Relaxed structures: Au3GaSn

Films of Au3GaSn with (010) faces were cut to different thicknesses. Each has the bulk's composition, and bare surfaces. Indices refer to the conventional cell of the ordered crystal (P21/m). The in-plane lattice was held at the bulk's, and all atoms relaxed.

The (010) surface of Au3GaSn (P21/m), 4.2 Å film, relaxed in r2SCAN:
10
Lattice="8.8123 -0.0866 0 -0.3958 5.502 0 0 0 15.1026" pbc="T T F"
Sn 2.459 2.81 5.954
Ga 8.037 4.223 6.166
Au -0.014 1.752 6.393
Au 1.594 5.221 7.31
Au 4.248 1.31 7.446
Au 4.168 4.106 7.656
Au 6.823 0.195 7.793
Au 8.43 3.664 8.709
Ga 0.38 1.192 8.936
Sn 5.958 2.605 9.149

The (010) surface of Au3GaSn (P21/m), 4.2 Å film, relaxed in PBEsol:
10
Lattice="8.5775 0.0011 0 -0.3309 5.4608 0 0 0 15.1026" pbc="T T F"
Sn 2.316 2.696 5.992
Ga 7.845 4.289 6.161
Au 8.36 1.72 6.406
Au 1.598 5.346 7.106
Au 4.238 1.356 7.496
Au 4.008 4.106 7.607
Au 6.648 0.116 7.997
Au -0.114 3.741 8.696
Ga 0.402 1.172 8.941
Sn 5.93 2.766 9.111

The (010) surface of Au3GaSn (P21/m), 6.3 Å film, relaxed in r2SCAN:
15
Lattice="8.8123 -0.0866 0 -0.3958 5.502 0 0 0 17.2052" pbc="T T F"
Sn 3.267 1.738 6.081
Au 3.617 4.49 6.478
Au 0.535 1.264 6.6
Ga 0.979 3.817 6.582
Au 6.601 0.276 6.826
Au 4.39 1.131 8.603
Ga 7.773 1.643 8.603
Sn 5.221 3.671 8.603
Au 7.95 4.109 8.603
Au 1.619 5.313 8.603
Au 6.601 0.276 10.379
Au 0.535 1.264 10.605
Ga 0.979 3.817 10.623
Au 3.617 4.49 10.728
Sn 3.267 1.738 11.125

The (010) surface of Au3GaSn (P21/m), 6.3 Å film, relaxed in PBEsol:
15
Lattice="8.5775 0.0011 0 -0.3309 5.4608 0 0 0 17.2052" pbc="T T F"
Sn 3.276 1.751 6.059
Au 3.536 4.499 6.353
Au 0.572 1.154 6.649
Ga 0.928 3.738 6.605
Au 6.402 0.387 6.775
Au 4.352 1.209 8.603
Ga 7.542 1.784 8.603
Sn 5 3.794 8.603
Au 7.75 4.28 8.603
Au 1.752 5.21 8.603
Au 6.402 0.387 10.431
Au 0.572 1.154 10.557
Ga 0.928 3.738 10.6
Au 3.536 4.499 10.852
Sn 3.276 1.751 11.146
